Relaxed structures: Cd4Se3Te

In Cd4Se3Te, a fraction x of the Se atoms was replaced by S. Every composition used one cell of 8 atoms with 3 of these sites, and the atoms and the lattice relaxed.

Cd4Se2STe (Cm), relaxed in r2SCAN (VASP):
{"group": "Cm", "cell": {"a": 16.145, "b": 4.377, "c": 7.558, "beta": 117.86}, "sites": [["Cd", "2a", 0.0133, 0.5, 0.8355], ["Cd", "2a", 0.2405, 0.5, 0.3971], ["Cd", "2a", 0.246, 0, 0.9213], ["Cd", "2a", 0.4999, 0.5, 0.3459], ["S", "2a", 0.0657, 0, 0.7319], ["Se", "2a", 0.0557, 0.5, 0.2249], ["Se", "2a", 0.311, 0.5, 0.1445], ["Te", "2a", 0.3163, 0, 0.6472]]}

Cd4Se2STe (Cm), relaxed in PBEsol (VASP):
{"group": "Cm", "cell": {"a": 16.017, "b": 4.337, "c": 7.494, "beta": 117.89}, "sites": [["Cd", "2a", 0.0002, 0, 0.6542], ["Cd", "2a", 0.013, 0.5, 0.1914], ["Cd", "2a", 0.2404, 0.5, 0.0837], ["Cd", "2a", 0.2458, 0, 0.57], ["S", "2a", 0.0657, 0, 0.3996], ["Se", "2a", 0.0556, 0.5, 0.887], ["Se", "2a", 0.3113, 0.5, 0.4775], ["Te", "2a", 0.3163, 0, 0.9849]]}

Cd4Se2STe (Cm), relaxed in LDA (CP2K):
{"group": "Cm", "cell": {"a": 15.916, "b": 4.303, "c": 7.432, "beta": 117.82}, "sites": [["Cd", "2a", 0.0125, 0.5, 0.835], ["Cd", "2a", 0.2404, 0.5, 0.3964], ["Cd", "2a", 0.2458, 0, 0.9218], ["Cd", "2a", 0.5, 0.5, 0.3454], ["S", "2a", 0.0657, 0, 0.7321], ["Se", "2a", 0.0559, 0.5, 0.2248], ["Se", "2a", 0.3117, 0.5, 0.1451], ["Te", "2a", 0.3162, 0, 0.6475]]}

Cd4SeS2Te (Cm), relaxed in r2SCAN (VASP):
{"group": "Cm", "cell": {"a": 15.957, "b": 4.337, "c": 7.474, "beta": 117.87}, "sites": [["Cd", "2a", 0.0139, 0.5, 0.8347], ["Cd", "2a", 0.2403, 0.5, 0.3888], ["Cd", "2a", 0.2515, 0, 0.9342], ["Cd", "2a", 0.4943, 0.5, 0.3426], ["S", "2a", 0.0687, 0, 0.7345], ["S", "2a", 0.3101, 0.5, 0.144], ["Se", "2a", 0.0535, 0.5, 0.2244], ["Te", "2a", 0.3158, 0, 0.6451]]}

Cd4SeS2Te (Cm), relaxed in LDA (CP2K):
{"group": "Cm", "cell": {"a": 15.744, "b": 4.265, "c": 7.356, "beta": 117.85}, "sites": [["Cd", "2a", 0.0133, 0.5, 0.1925], ["Cd", "2a", 0.2403, 0.5, 0.0917], ["Cd", "2a", 0.2511, 0, 0.568], ["Cd", "2a", 0.4946, 0.5, 0.6474], ["S", "2a", 0.0686, 0, 0.403], ["S", "2a", 0.3106, 0.5, 0.4765], ["Se", "2a", 0.0539, 0.5, 0.8835], ["Te", "2a", 0.3158, 0, 0.9856]]}

Cd4S3Te (Cm), relaxed in LDA (CP2K):
{"group": "Cm", "cell": {"a": 15.582, "b": 4.223, "c": 7.276, "beta": 117.73}, "sites": [["Cd", "2a", 0.0136, 0.5, 0.8418], ["Cd", "2a", 0.2345, 0.5, 0.3823], ["Cd", "2a", 0.252, 0, 0.9361], ["Cd", "2a", 0.4987, 0.5, 0.3387], ["S", "2a", 0.0532, 0.5, 0.2229], ["S", "2a", 0.0686, 0, 0.7349], ["S", "2a", 0.313, 0.5, 0.1487], ["Te", "2a", 0.3146, 0, 0.6427]]}
